Relaxed structures: Au2S

Hydrostatic pressure was applied to Au2S. The atoms and the lattice relaxed at each pressure.

Au2S (Pn-3m), relaxed in rSCAN (VASP):
{"group": "Pn-3m", "origin": 2, "cell": {"a": 5.276}, "sites": [["Au", "4c", 0, 0, 0.5], ["S", "2a", 0.25, 0.25, 0.25]]}

Au2S (Pn-3m), at 1 GPa, relaxed in r2SCAN (VASP):
{"group": "Pn-3m", "origin": 2, "cell": {"a": 5.255}, "sites": [["Au", "4c", 0, 0, 0.5], ["S", "2a", 0.25, 0.25, 0.25]]}

Au2S (Pn-3m), at 1 GPa, relaxed in PBEsol (VASP):
{"group": "Pn-3m", "origin": 2, "cell": {"a": 5.216}, "sites": [["Au", "4c", 0, 0, 0.5], ["S", "2a", 0.25, 0.25, 0.25]]}

Au2S (Pn-3m), at 1 GPa, relaxed in PBE (GPAW):
{"group": "Pn-3m", "origin": 2, "cell": {"a": 5.336}, "sites": [["Au", "4c", 0, 0, 0.5], ["S", "2a", 0.25, 0.25, 0.25]]}

Au2S (Pn-3m), at 1 GPa, relaxed in rSCAN (VASP):
{"group": "Pn-3m", "origin": 2, "cell": {"a": 5.255}, "sites": [["Au", "4c", 0, 0, 0.5], ["S", "2a", 0.25, 0.25, 0.25]]}

Au2S (Pn-3m), at 2 GPa, relaxed in r2SCAN (VASP):
{"group": "Pn-3m", "origin": 2, "cell": {"a": 5.235}, "sites": [["Au", "4c", 0, 0, 0.5], ["S", "2a", 0.25, 0.25, 0.25]]}

Au2S (Pn-3m), at 2 GPa, relaxed in PBEsol (VASP):
{"group": "Pn-3m", "origin": 2, "cell": {"a": 5.196}, "sites": [["Au", "4c", 0, 0, 0.5], ["S", "2a", 0.25, 0.25, 0.25]]}

Au2S (Pn-3m), at 2 GPa, relaxed in PBE (GPAW):
{"group": "Pn-3m", "origin": 2, "cell": {"a": 5.313}, "sites": [["Au", "4c", 0, 0, 0.5], ["S", "2a", 0.25, 0.25, 0.25]]}

Au2S (Pn-3m), at 2 GPa, relaxed in rSCAN (VASP):
{"group": "Pn-3m", "origin": 2, "cell": {"a": 5.234}, "sites": [["Au", "4c", 0, 0, 0.5], ["S", "2a", 0.25, 0.25, 0.25]]}

Au2S (Pn-3m), at 4 GPa, relaxed in r2SCAN (VASP):
{"group": "Pn-3m", "origin": 2, "cell": {"a": 5.197}, "sites": [["Au", "4c", 0, 0, 0.5], ["S", "2a", 0.25, 0.25, 0.25]]}

Au2S (Pn-3m), at 4 GPa, relaxed in PBEsol (VASP):
{"group": "Pn-3m", "origin": 2, "cell": {"a": 5.161}, "sites": [["Au", "4c", 0, 0, 0.5], ["S", "2a", 0.25, 0.25, 0.25]]}

Au2S (Pn-3m), at 4 GPa, relaxed in PBE (GPAW):
{"group": "Pn-3m", "origin": 2, "cell": {"a": 5.27}, "sites": [["Au", "4c", 0, 0, 0.5], ["S", "2a", 0.25, 0.25, 0.25]]}

Au2S (Pn-3m), at 4 GPa, relaxed in rSCAN (VASP):
{"group": "Pn-3m", "origin": 2, "cell": {"a": 5.197}, "sites": [["Au", "4c", 0, 0, 0.5], ["S", "2a", 0.25, 0.25, 0.25]]}
